Monoclinic GdTaS4 from first principles

This crystal was derived from GdTaO4 (C2/c) by replacing O by S.

Method
PBEsol: plane-wave DFT (VASP), gave the structure
HSE06: hybrid DFT (VASP), at the PBEsol geometry
SevenNet-0: machine-learned potential, relaxed for itself

Computing times, on virtual CPUs of a shared AMD EPYC server
Method | k-points | One run
PBEsol (VASP) | 4×4×5 | 15 min on 16 CPUs
r2SCAN (VASP) | 4×4×5 | 48 min on 16 CPUs
HSE06 (VASP) | 2×2×3 | 14 min on 16 CPUs
SevenNet-0 | n/a | under 1 s on 1 CPU
One run is the wall time to compute the 12-atom cell from scratch, at fixed geometry with those k-points, plus any analysis of its bands, orbitals and charges, which differs between methods.

The formation energy's elemental references include the S8 molecule. PBEsol: Without U the 4f levels lie too near the Fermi level. HSE06: An open 4f shell can settle in one of several states. The spins were started parallel, and another order may lie lower.

Structure
The crystal is monoclinic (C2/c). Its primitive cell in extended XYZ format, in Å:
12
Lattice="3.8862 -6.6728 0.0176 3.8862 6.6728 0.0176 -3.6043 0 4.8811" pbc="T T T"
S 2.639 -2.79 3.041
S 1.529 2.79 1.875
S -0.273 -2.79 4.316
S 4.441 2.79 0.6
S 5 -0.462 1.17
S -0.832 0.462 3.746
S 0.971 -0.462 1.306
S 3.197 0.462 3.611
Gd 2.985 -4.926 1.238
Gd 1.183 4.926 3.678
Ta 2.985 1.111 1.238
Ta 1.183 -1.111 3.678

Stability
At 0 K, SevenNet-0 finds no imaginary vibration in a supercell of 24 atoms.

Properties
Band gap (eV): PBEsol gives 0.25, HSE06 gives 0.96
Formation energy (eV/atom): PBEsol gives −1.391, SevenNet-0 gives −1.355
Spin moment per atom (μB): PBEsol gives 1.17, HSE06 gives 1.17
Volume per atom (Å³): PBEsol gives 21.17, SevenNet-0 gives 22.40
Bulk modulus (GPa): SevenNet-0 gives 56

The PBEsol gap is so narrow that the bands may be crossed or inverted.